Relaxed structures: AuAlTi2O6

In AuAlTi2O6 at 5 GPa, every Ti atom was replaced by Ge, Sn or Hf. Each began in the structure of AuAlTi2O6, and the atoms and the lattice relaxed at 5 GPa within its symmetry.

AuAlGe2O6 (Pmm2), at 5 GPa, relaxed in PBEsol (VASP):
{"group": "Pmm2", "cell": {"a": 3.268, "b": 9.0, "c": 3.605}, "sites": [["Al", "1b", 0, 0.5, 0.7325], ["Au", "1a", 0, 0, 0.9408], ["Ge", "2h", 0.5, 0.2218, 0.4355], ["O", "1c", 0.5, 0, 0.4404], ["O", "1d", 0.5, 0.5, 0.8804], ["O", "2g", 0, 0.3285, 0.4394], ["O", "2h", 0.5, 0.2055, 0.9378]]}

AuAlSn2O6 (Pmm2), at 5 GPa, relaxed in PBEsol (VASP):
{"group": "Pmm2", "cell": {"a": 3.385, "b": 9.191, "c": 3.948}, "sites": [["Al", "1b", 0, 0.5, 0.7354], ["Au", "1a", 0, 0, 0.9444], ["O", "1c", 0.5, 0, 0.4433], ["O", "1d", 0.5, 0.5, 0.8545], ["O", "2g", 0, 0.3437, 0.4426], ["O", "2h", 0.5, 0.1966, 0.9401], ["Sn", "2h", 0.5, 0.2221, 0.4384]]}

AuAlHf2O6 (Pmm2), at 5 GPa, relaxed in PBEsol (VASP):
{"group": "Pmm2", "cell": {"a": 3.515, "b": 8.893, "c": 4.009}, "sites": [["Al", "1b", 0, 0.5, 0.6971], ["Au", "1a", 0, 0, 0.9238], ["Hf", "2h", 0.5, 0.2223, 0.4655], ["O", "1c", 0.5, 0, 0.4645], ["O", "1d", 0.5, 0.5, 0.7818], ["O", "2g", 0, 0.3335, 0.4432], ["O", "2h", 0.5, 0.198, 0.9675]]}
